Crystal record: Si3GeCSn (P1)

Si3GeCSn was derived from Si3Ge2Sn (Cm; itself made from Ge by substitution) by replacing 50% of the Ge by C in an ordered pattern.

We optimised the atoms and lattice with plane-wave PBEsol in our DFT code. We then ran the hybrid HSE03 (our DFT code) on the result. For comparison we relaxed it with the machine-learned potential PET-OMat-S.

Computing times, on virtual CPUs of a shared Intel Xeon (Granite Rapids) server
Method | k-points | One run
PBEsol (our DFT code) | 5×5×5 | 4.2 min on 1 CPU
r2SCAN (VASP) | 5×5×5 | not given
HSE03 (our DFT code) | 3×3×3 | 12 min on 1 CPU
PET-OMat-S | n/a | under 1 s on 1 CPU
One run is the wall time to compute the 12-atom cell from scratch, at fixed geometry with those k-points, plus any analysis of its bands, orbitals and charges, which differs between methods.

The formation energy's elemental references include diamond-cubic C.

data_Si3GeCSn
_symmetry_space_group_name_H-M 'P1'
_symmetry_Int_Tables_number 1
_cell_length_a 6.468
_cell_length_b 6.492
_cell_length_c 6.492
_cell_angle_alpha 70.78
_cell_angle_beta 80.91
_cell_angle_gamma 60.24
loop_
_atom_site_label
_atom_site_fract_x
_atom_site_fract_y
_atom_site_fract_z
Si1 0.9957 0.9999 0.0024
Si2 0.0243 0.5032 0.5138
Si3 0.9489 0.6423 0.1263
Si4 0.9721 0.1514 0.6274
Si5 0.6863 0.3385 0.1103
Si6 0.6933 0.7634 0.6869
C1 0.6911 0.6513 0.0049
Ge1 0.6164 0.1997 0.5047
C2 0.3151 0.4517 0.5993
Ge2 0.3839 0.9043 0.0992
Sn1 0.3327 0.3508 0.9581
Sn2 0.3401 0.7936 0.5167

Property | Method and value
Band gap (eV) | PBEsol gives 0.21, HSE03 gives 0.71
Formation energy (eV/atom) | PBEsol gives 0.221, PET-OMat-S gives 0.233
Volume per atom (Å³) | PBEsol gives 18.62, PET-OMat-S gives 19.09
Bulk modulus (GPa) | PBEsol gives 97, PET-OMat-S gives 90

At 0 K, PBEsol finds no imaginary vibration at the zone centre. In PBEsol it is unstable against its elements.